Monoclinic HfMo2Sn from first principles

This crystal was built from HfNb2Sn (P21/m) by replacing Nb by Mo.

How was it computed?
The geometry is from PBEsol (VASP, 450 eV cutoff) under symmetry constraints. Values from the machine-learned potential PET-OMat-S follow a separate relaxation.

Computing times, on virtual CPUs of a shared Intel Xeon server
Method | k-points | One run
PBEsol (VASP) | 8×10×4 | not given
PET-OMat-S | n/a | under 1 s on 1 CPU
PBEsol+DMFT (w2dynamics) | 10×8×4 | 15 min on 8 CPUs
One run is the wall time to compute the 8-atom cell from scratch, at fixed geometry with those k-points, plus any analysis of its bands, orbitals and charges, which differs between methods. DMFT's k-points and times are for primitive cells, which can have fewer atoms, and one run covers its bands and all the iterations of its loop.

The relaxed crystal lies within 0.1 Å of the higher symmetry Cmcm. In a test of crystals so near a higher symmetry, about one in twenty had stopped over 1 meV per atom short of its minimum. The density of states is a broadened average over interpolated bands, and can be 20% or more from the value at the Fermi level itself.

Where are the atoms?
The crystal is monoclinic, P21/m (No. 11), with a = 4.516 Å, b = 3.336 Å, c = 9.943 Å, β = 103.1°. Its sites are Mo 2e (0.550, 3/4, 0.101), 2e (0.058, 1/4, 0.116); Sn 2e (0.663, 1/4, 0.328); Hf 2e (0.186, 3/4, 0.374).

What does the calculation predict?
Formation energy (eV/atom): PBEsol gives −0.070, PET-OMat-S gives −0.045
Volume per atom (Å³): PBEsol gives 18.24, PET-OMat-S gives 18.87
Bulk modulus (GPa): PET-OMat-S gives 155
Density of states at E_F (states/eV per atom): PBEsol gives 0.69

It has no band gap in PBEsol, and the states at the Fermi level are mainly Mo d and Hf d. Dynamical mean-field theory (PBEsol+DMFT in w2dynamics; U = 3.2 eV and J = 0.53 eV on Mo d) describes the paramagnet at 600 K. Such results depend on U and J. The paramagnet is a Fermi liquid. It has a mass enhancement of 1.1 and no large unscreened d moment.

What is known of its stability?
At 0 K, PET-OMat-S finds no imaginary vibration in a supercell of 64 atoms.